Relaxed structures: GaAlNP

One point defect at a time was put into GaAlNP: Ga-on-P antisite; N interstitial; Al interstitial. The perfect cell has 32 atoms. Its lattice was held, and the atoms relaxed.

A neutral Ga-on-P antisite in GaAlNP (Pmn21), 32-atom cell, relaxed in PBEsol:
32
Lattice="0 6.1688 5.6562 0 -6.1688 5.6562 6.9446 0 5.6562" pbc="T T T"
Ga 0 0.803 2.031
Al 1.55 -0.997 2.748
Ga 0 2.901 3.094
P 5.2 -0.621 4.849
N 0 -3.493 4.938
P 1.747 -0.605 4.998
N 0 2.735 5.104
Al 0 -5.355 5.309
Al 0 0.863 5.339
Al 3.516 0.802 5.456
Ga 1.718 -2.786 5.853
Ga 1.761 3.439 5.854
P 0 0.568 7.675
P 3.148 -5.568 7.754
N 1.77 -2.572 7.844
P 3.797 0.601 7.754
N 5.174 3.597 7.844
N 5.156 -2.758 7.85
N 1.789 3.411 7.85
Al 1.867 -0.731 8.199
Al 5.395 -0.997 8.405
Ga 0 2.668 8.606
Ga 3.413 -3.425 8.675
Ga 3.531 2.743 8.675
P 1.744 -0.621 10.505
N 3.473 -3.53 10.683
P 5.198 -0.605 10.654
N 3.472 2.639 10.683
Al 3.428 0.802 11.112
Ga 5.226 -2.786 11.51
Ga 5.184 3.439 11.51
Al 5.077 -0.731 13.855

A neutral N interstitial in GaAlNP (Pmn21), 32-atom cell, spin-polarized, relaxed in PBEsol:
33
Lattice="0 6.1688 5.6562 0 -6.1688 5.6562 6.9446 0 5.6562" pbc="T T T"
P 0.01 0.615 2.078
Al 1.71 -0.815 2.638
Ga 0.056 2.752 3.034
P 1.54 -0.585 4.925
P 5.255 -0.578 4.93
N 0.054 -3.587 5.024
N 0.119 2.774 5.027
Al 0.144 -5.425 5.425
Al 3.403 0.736 5.405
Ga 1.703 -2.696 5.848
Ga 1.83 3.439 5.845
N 5.24 -2.739 7.744
P 3.493 0.636 7.713
P 0.049 0.578 7.794
N 1.771 -2.639 7.859
N 1.757 3.524 7.852
N 5.245 3.5 7.89
Al 5.215 -0.875 8.036
Al 1.808 -0.804 8.298
Ga 3.507 -3.421 8.661
Ga 0.02 2.747 8.662
Ga 3.478 2.759 8.685
P 4.981 -1.006 10.312
P 2.026 -0.592 10.59
N 5.217 0.599 10.643
N 3.488 -3.598 10.669
N 3.412 2.819 10.68
Al 3.559 1.046 11.206
Al 6.896 0.974 11.17
Ga 5.253 3.431 11.418
Ga 5.257 -2.913 11.568
P 3.465 0.574 13.46
Al 5.236 -0.819 13.931

A neutral Al interstitial in GaAlNP (Pmn21), 32-atom cell, relaxed in PBEsol:
33
Lattice="0 6.1688 5.6562 0 -6.1688 5.6562 6.9446 0 5.6562" pbc="T T T"
Al 1.513 -0.79 2.473
N 0.583 2.405 4.614
P 1.657 -0.605 4.812
P 5.145 -0.725 4.999
Al 3.437 0.748 5.427
Ga 1.589 -2.691 5.789
Ga 1.808 3.395 5.761
N 1.993 -2.56 7.744
P 3.325 0.62 7.743
P 6.665 0.735 7.673
P 3.34 -5.459 7.765
N 1.571 3.532 7.759
N 5.242 -2.547 7.882
N 4.926 3.548 7.934
Al 1.638 -0.82 8.315
Al 5.069 -0.745 8.387
Ga 1.394 -4.186 8.576
Ga 3.152 2.754 8.653
Ga 3.743 -3.306 8.764
Al 5.861 2.579 9.315
P 1.677 -0.602 10.633
N 3.088 2.625 10.619
N 3.546 -3.55 10.72
N 6.823 -3.517 10.684
P 5.156 -0.596 10.696
Al 6.83 -5.376 11.014
Al 3.397 0.845 11.069
Al 6.926 0.822 11.147
Ga 5.169 -2.773 11.589
Ga 4.891 3.24 11.553
P 6.794 0.587 13.45
Al 5.02 -0.794 14.015
Ga 6.877 2.767 14.319
